Crystal record: RbCo2F7 (Cmmm)

The starting structure is that of KTi2F7 (Cmmm), with Ti replaced by Co, and K replaced by Rb.

VASP relaxed the atoms and the lattice in PBE+U, with PBE PAW potentials (F, Co, Rb_sv), a 520 eV cutoff, Gaussian smearing of 0.05 eV, U = 3.32 eV on Co d and 4×4×3 k-points along the computed cell's own vectors. r2SCAN was run once at that geometry, with no U, from the same starting spins. The spins are collinear and spin–orbit coupling is left out, so no moment has an orbital part. An atom's moment is the part within a sphere round it, so the atoms' moments needn't add up to the cell's. In a test, such moments on V to Ni lay typically 0.2 to 0.4 μB from measured ordered moments. In a test, a search of spin orders like the one below ended with antiparallel spins for three in four known antiferromagnets, and with parallel ones for seven in eight ferromagnets.

Computing times, on virtual CPUs of a shared server
Method | k-points | Work | Runs | Total CPU time
PBE+U (VASP) | 4×4×3 | 1 cell of 20 atoms, relaxed | 39 | 13 h
r2SCAN (VASP) | 4×4×3 | 1 cell of 20 atoms, fixed geometry | 1 | 54 min
A total includes any relaxation, mostly from another method's geometry, and further runs for band edges, spin states, other properties or references, whose cells and meshes can differ.

A machine-learned potential finds that the relaxed structure, once disturbed, distorts and gains about 98 meV per atom or more. The PBE+U formation energy is against the pure elements, each relaxed by the same method but with no U on Co. It includes the fitted corrections of Wang et al. (2021) that the Materials Project uses: −0.462 eV for each F and −1.638 eV for each Co. In a test on known compounds, such values lay typically 0.05 eV per atom from measured enthalpies, and over 0.18 in one case of ten. It doesn't show whether the crystal is stable against other compounds.

The crystal is orthorhombic (Cmmm). Its 20-atom cell in JSON:
{"lattice_angstrom": [[-6.1524, 0.0, 0.0], [-3.0762, 5.5712, 0.0], [0.0, 0.0, -7.8396]], "species": ["F", "F", "F", "F", "F", "F", "F", "F", "F", "F", "F", "F", "F", "F", "Co", "Co", "Co", "Co", "Rb", "Rb"], "fractional": [[0.3481, 0.6988, 0.75], [0.6917, 0.6166, 0.0], [0.0469, 0.3012, 0.75], [0.5, 0.0, 0.75], [0.9531, 0.6988, 0.75], [0.3083, 0.3834, 0.0], [0.6519, 0.3012, 0.75], [0.3481, 0.6988, 0.25], [0.6917, 0.6166, 0.5], [0.0469, 0.3012, 0.25], [0.5, 0.0, 0.25], [0.9531, 0.6988, 0.25], [0.3083, 0.3834, 0.5], [0.6519, 0.3012, 0.25], [0.6822, 0.6356, 0.75], [0.3178, 0.3644, 0.75], [0.6822, 0.6356, 0.25], [0.3178, 0.3644, 0.25], [0.0, 0.0, 0.0], [0.0, 0.0, 0.5]]}

Spin moments in μB, in the same order of atoms:
PBE+U: 0.09 0.00 −0.09 0.00 0.09 0.00 −0.09 −0.09 0.00 0.09 0.00 −0.09 0.00 0.09 3.20 −3.20 −3.20 3.20 0.00 0.00
r2SCAN: 0.10 0.00 −0.10 0.00 0.10 0.00 −0.10 −0.10 0.00 0.10 0.00 −0.10 0.00 0.10 3.16 −3.16 −3.16 3.16 0.00 0.00

Net spin moment of the 20-atom cell: PBE+U gives 0.00 μB, r2SCAN gives 0.00 μB
Formation energy: PBE+U gives −2.346 eV/atom
Volume: PBE+U gives 13.44 Å³ per atom

In PBE+U the state given has antiparallel spins that cancel, and a gap at the computed k-points. Its spins started with sizes of 4 μB on Co. The cell was doubled to hold this order. The crystal was first relaxed from a start with parallel spins, and two other patterns of signs were then tried at that geometry. The lower lay 132 meV per atom of Co below the first state, so it was relaxed in its turn and is the one given. The first had parallel spins, with a net moment of 16.00 μB for this cell. An order that wasn't tried may lie lower. The same was done from low starting moments on Co, which ended 119 meV per atom higher, with up to 1.9 μB on Co. The relaxation kept the symmetry of the atoms and their starting spins. Any distortions of under 0.02 Å were then averaged out.